Relaxed structures: Fe4CoNi15

A uniaxial stress strained Fe4CoNi15 along [110]. Positive strain is tensile. The atoms and the rest of the lattice relaxed, so that the only stress is the imposed one.

Fe4CoNi15 (P4/mmm), spin-polarized, relaxed in PBEsol:
{"group": "P4/mmm", "cell": {"a": 3.48, "c": 17.467}, "sites": [["Co", "1a", 0, 0, 0], ["Fe", "2g", 0, 0, 0.1993], ["Fe", "2g", 0, 0, 0.3998], ["Ni", "1c", 0.5, 0.5, 0], ["Ni", "2e", 0, 0.5, 0.5], ["Ni", "2h", 0.5, 0.5, 0.1994], ["Ni", "2h", 0.5, 0.5, 0.3998], ["Ni", "4i", 0, 0.5, 0.0992], ["Ni", "4i", 0, 0.5, 0.2996]]}

Fe4CoNi15 (P4/mmm), -1% uniaxial strain along [110], spin-polarized, relaxed in PBEsol:
{"group": "Cmmm", "cell": {"a": 4.872, "b": 4.921, "c": 17.567}, "sites": [["Co", "2a", 0, 0, 0], ["Fe", "4k", 0, 0, 0.1993], ["Fe", "4k", 0, 0, 0.3998], ["Ni", "2b", 0, 0.5, 0], ["Ni", "4f", 0.25, 0.25, 0.5], ["Ni", "4l", 0, 0.5, 0.1994], ["Ni", "4l", 0, 0.5, 0.3998], ["Ni", "8m", 0.25, 0.25, 0.0992], ["Ni", "8m", 0.25, 0.25, 0.2996]]}

Fe4CoNi15 (P4/mmm), -1% uniaxial strain along [110], spin-polarized, relaxed in r2SCAN:
{"group": "Cmmm", "cell": {"a": 4.903, "b": 4.951, "c": 17.735}, "sites": [["Co", "2a", 0, 0, 0], ["Fe", "4k", 0, 0, 0.1998], ["Fe", "4k", 0, 0, 0.3999], ["Ni", "2b", 0, 0.5, 0], ["Ni", "4f", 0.25, 0.25, 0.5], ["Ni", "4l", 0, 0.5, 0.1995], ["Ni", "4l", 0, 0.5, 0.3999], ["Ni", "8m", 0.25, 0.25, 0.0998], ["Ni", "8m", 0.25, 0.25, 0.2998]]}

Fe4CoNi15 (P4/mmm), -2% uniaxial strain along [110], spin-polarized, relaxed in PBEsol:
{"group": "Cmmm", "cell": {"a": 4.823, "b": 4.92, "c": 17.667}, "sites": [["Co", "2a", 0, 0, 0], ["Fe", "4k", 0, 0, 0.1993], ["Fe", "4k", 0, 0, 0.3998], ["Ni", "2b", 0, 0.5, 0], ["Ni", "4f", 0.25, 0.25, 0.5], ["Ni", "4l", 0, 0.5, 0.1995], ["Ni", "4l", 0, 0.5, 0.3998], ["Ni", "8m", 0.25, 0.25, 0.0993], ["Ni", "8m", 0.25, 0.25, 0.2996]]}

Fe4CoNi15 (P4/mmm), -2% uniaxial strain along [110], spin-polarized, relaxed in r2SCAN:
{"group": "Cmmm", "cell": {"a": 4.853, "b": 4.951, "c": 17.828}, "sites": [["Co", "2a", 0, 0, 0], ["Fe", "4k", 0, 0, 0.1998], ["Fe", "4k", 0, 0, 0.3999], ["Ni", "2b", 0, 0.5, 0], ["Ni", "4f", 0.25, 0.25, 0.5], ["Ni", "4l", 0, 0.5, 0.1995], ["Ni", "4l", 0, 0.5, 0.3999], ["Ni", "8m", 0.25, 0.25, 0.0998], ["Ni", "8m", 0.25, 0.25, 0.2998]]}

Fe4CoNi15 (P4/mmm), -3% uniaxial strain along [110], spin-polarized, relaxed in PBEsol:
{"group": "Cmmm", "cell": {"a": 4.774, "b": 4.92, "c": 17.762}, "sites": [["Co", "2a", 0, 0, 0], ["Fe", "4k", 0, 0, 0.1993], ["Fe", "4k", 0, 0, 0.3998], ["Ni", "2b", 0, 0.5, 0], ["Ni", "4f", 0.25, 0.25, 0.5], ["Ni", "4l", 0, 0.5, 0.1995], ["Ni", "4l", 0, 0.5, 0.3999], ["Ni", "8m", 0.25, 0.25, 0.0993], ["Ni", "8m", 0.25, 0.25, 0.2996]]}

Fe4CoNi15 (P4/mmm), -3% uniaxial strain along [110], spin-polarized, relaxed in r2SCAN:
{"group": "Cmmm", "cell": {"a": 4.803, "b": 4.951, "c": 17.921}, "sites": [["Co", "2a", 0, 0, 0], ["Fe", "4k", 0, 0, 0.1998], ["Fe", "4k", 0, 0, 0.3999], ["Ni", "2b", 0, 0.5, 0], ["Ni", "4f", 0.25, 0.25, 0.5], ["Ni", "4l", 0, 0.5, 0.1995], ["Ni", "4l", 0, 0.5, 0.3999], ["Ni", "8m", 0.25, 0.25, 0.0998], ["Ni", "8m", 0.25, 0.25, 0.2997]]}

Fe4CoNi15 (P4/mmm), -3% uniaxial strain along [110], other dimensions held, spin-polarized, relaxed in PBEsol:
{"group": "Cmmm", "cell": {"a": 4.774, "b": 4.921, "c": 17.467}, "sites": [["Co", "2a", 0, 0, 0], ["Fe", "4k", 0, 0, 0.1993], ["Fe", "4k", 0, 0, 0.3998], ["Ni", "2b", 0, 0.5, 0], ["Ni", "4f", 0.25, 0.25, 0.5], ["Ni", "4l", 0, 0.5, 0.1994], ["Ni", "4l", 0, 0.5, 0.3998], ["Ni", "8m", 0.25, 0.25, 0.0993], ["Ni", "8m", 0.25, 0.25, 0.2996]]}

Fe4CoNi15 (P4/mmm), -3% uniaxial strain along [110], other dimensions held, spin-polarized, relaxed in r2SCAN:
{"group": "Cmmm", "cell": {"a": 4.803, "b": 4.952, "c": 17.639}, "sites": [["Co", "2a", 0, 0, 0], ["Fe", "4k", 0, 0, 0.1997], ["Fe", "4k", 0, 0, 0.3999], ["Ni", "2b", 0, 0.5, 0], ["Ni", "4f", 0.25, 0.25, 0.5], ["Ni", "4l", 0, 0.5, 0.1995], ["Ni", "4l", 0, 0.5, 0.3999], ["Ni", "8m", 0.25, 0.25, 0.0998], ["Ni", "8m", 0.25, 0.25, 0.2997]]}
